Relaxed structures: Ti3Nb

Biaxial strain was applied to Ti3Nb in the (100) plane. Positive strain is tensile. Indices refer to the conventional cell of the ordered crystal (Imm2). The atoms and the rest of the lattice relaxed, so that the only stress is the imposed one.

Ti3Nb (Imm2), unstable to distortion according to a learned potential, relaxed in PBE (VASP):
{"group": "Imm2", "cell": {"a": 2.819, "b": 9.443, "c": 5.27}, "sites": [["Nb", "2a", 0, 0, 0.6323], ["Ti", "2b", 0, 0.5, 0.6435], ["Ti", "4d", 0, 0.2478, 0.3621]]}

Ti3Nb (Imm2), -1% biaxial strain in the (100) plane, relaxed in PBE (VASP):
{"group": "Imm2", "cell": {"a": 2.839, "b": 9.349, "c": 5.217}, "sites": [["Nb", "2a", 0, 0, 0.3666], ["Ti", "2b", 0, 0.5, 0.356], ["Ti", "4d", 0, 0.2477, 0.6387]]}

Ti3Nb (Imm2), -2% biaxial strain in the (100) plane, relaxed in PBE (VASP):
{"group": "Imm2", "cell": {"a": 2.859, "b": 9.255, "c": 5.165}, "sites": [["Nb", "2a", 0, 0, 0.6348], ["Ti", "2b", 0, 0.5, 0.6447], ["Ti", "4d", 0, 0.2476, 0.3603]]}

Ti3Nb (Imm2), -3% biaxial strain in the (100) plane, relaxed in PBE (VASP):
{"group": "Imm2", "cell": {"a": 2.882, "b": 9.161, "c": 5.112}, "sites": [["Nb", "2a", 0, 0, 0.6368], ["Ti", "2b", 0, 0.5, 0.6459], ["Ti", "4d", 0, 0.2475, 0.3587]]}

Ti3Nb (Imm2), -3% biaxial strain in the (100) plane, other dimensions held, relaxed in PBE (VASP):
{"group": "Imm2", "cell": {"a": 2.819, "b": 9.161, "c": 5.112}, "sites": [["Nb", "2a", 0, 0, 0.3659], ["Ti", "2b", 0, 0.5, 0.3584], ["Ti", "4d", 0, 0.2476, 0.6378]]}
